Computed properties of RbIrSbO6 (P312)

RbIrSbO6 was modelled from RbIrAsO6 (P312) by replacing As by Sb.

Structure relaxed by r2SCAN in the program VASP. Also run on that structure: the hybrid HSE06 (VASP). Relaxed separately: PBEsol (VASP) and the machine-learned potential MACE-MPA-0.

Computing times, on virtual CPUs of a shared AMD EPYC server
Method | k-points | One run
r2SCAN (VASP) | 7×7×5 | 1.8 min on 16 CPUs
PBEsol (VASP) | 7×7×5 | 2.8 min on 2 CPUs
OFR2 (VASP) | 7×7×5 | 23 min on 2 CPUs
HSE06 (VASP) | 4×4×3 | 15 min on 16 CPUs
MACE-MPA-0 | n/a | under 1 s on 1 CPU
One run is the wall time to compute the 9-atom cell from scratch, at fixed geometry with those k-points, plus any analysis of its bands, orbitals and charges, which differs between methods.

Spin-orbit coupling is left out of the properties listed below, though the crystal holds Ir and Sb. The density of states is a broadened average over interpolated bands, and can be 20% or more from the value at the Fermi level itself. The spins were started parallel, and another order may lie lower.

Property | Method and value
Band gap (eV) | r2SCAN gives 0.10, HSE06 gives 1.26, PBEsol gives 0.00
Formation energy (eV/atom) | r2SCAN gives −1.268, MACE-MPA-0 gives −1.316
Spin moment per atom (μB) | r2SCAN gives 0.33, HSE06 gives 0.33, PBEsol gives 0.17
Volume per atom (Å³) | r2SCAN gives 16.93, MACE-MPA-0 gives 18.22
Bulk modulus (GPa) | MACE-MPA-0 gives 37
Density of states at E_F (states/eV per atom) | PBEsol gives 0.65

The r2SCAN gap is so narrow that the bands may be crossed or inverted. OFR2 in the program VASP disagrees on the density of states at E_F, giving 0.40 states/eV per atom.

At 0 K, MACE-MPA-0 finds no imaginary vibration in a supercell of 72 atoms.

The crystal is trigonal (P312). Its primitive cell in POSCAR format:
RbIrSbO6
1.0
5.2677 0 0
-2.6339 4.562 0
0 0 6.3414
O Sb Rb Ir
6 1 1 1
Direct
0.3765 0.9916 0.6724
0.0084 0.3849 0.6724
0.6151 0.6235 0.6724
0.0084 0.6235 0.3276
0.6151 0.9916 0.3276
0.3765 0.3849 0.3276
0.6667 0.3333 0.5
0 0 0
0.3333 0.6667 0.5